Computed properties of Nb3MoCo4Si4 (Pm)

This crystal was derived from NbCoSi (Pnma) by replacing 25% of the Nb by Mo in an ordered pattern.

Method
The DFT code relaxed the cell in r2SCAN, with the DFT code's soft PAW datasets, plane waves to 500 eV, Gaussian smearing of 0.1 eV. A copy was also relaxed with the hybrid HSE06 and PBEsol.

Computing times, on virtual CPUs of a shared AMD EPYC server
Method | k-points | One run
r2SCAN | 6×10×5 | 3.4 min on 1 CPU
PBEsol | 6×10×5 | 2.4 min on 1 CPU
HSE06 | 6×10×5 | 2.4 min on 8 CPUs
One run is the wall time to compute the 12-atom cell from scratch, at fixed geometry with those k-points, plus any analysis of its bands, orbitals and charges, which differs between methods.

The properties listed below are for a state with no moment on Co. HSE06 tends to make a metal's bands too wide and its moments too large, so a GGA is often nearer to measurement. The density of states is a broadened average over interpolated bands, and can be 20% or more from the value at the Fermi level itself.

Structure
data_Nb3MoCo4Si4
_symmetry_space_group_name_H-M 'Pm'
_symmetry_Int_Tables_number 6
_cell_length_a 6.167
_cell_length_b 3.616
_cell_length_c 6.98
_cell_angle_alpha 90
_cell_angle_beta 90.37
_cell_angle_gamma 90
loop_
_atom_site_label
_atom_site_fract_x
_atom_site_fract_y
_atom_site_fract_z
Si1 0.7764 0 0.3865
Si2 0.23 0.5 0.6216
Si3 0.7167 0.5 0.8772
Si4 0.2757 0 0.118
Co1 0.6398 0 0.0626
Co2 0.3557 0.5 0.9383
Co3 0.8618 0.5 0.5625
Co4 0.1439 0 0.4378
Mo1 0.5235 0 0.6752
Nb1 0.48 0.5 0.3228
Nb2 0.9766 0.5 0.1777
Nb3 0.0198 0 0.8197

Stability
At 0 K, the machine-learned potential PET-OMat-S finds no imaginary vibration in a supercell of 48 atoms.

Properties
Property | Method and value
Formation energy (eV/atom) | r2SCAN gives −0.631, HSE06 gives −0.545, PBEsol gives −0.749
Volume per atom (Å³) | r2SCAN gives 12.97, HSE06 gives 12.78, PBEsol gives 12.83
Density of states within 0.4 eV of E_F (states/eV per atom) | r2SCAN gives 0.52, HSE06 gives 0.31, PBEsol gives 0.59

It has no band gap in r2SCAN, and the states at the Fermi level are mainly Co d and Nb d. It has none in HSE06 either.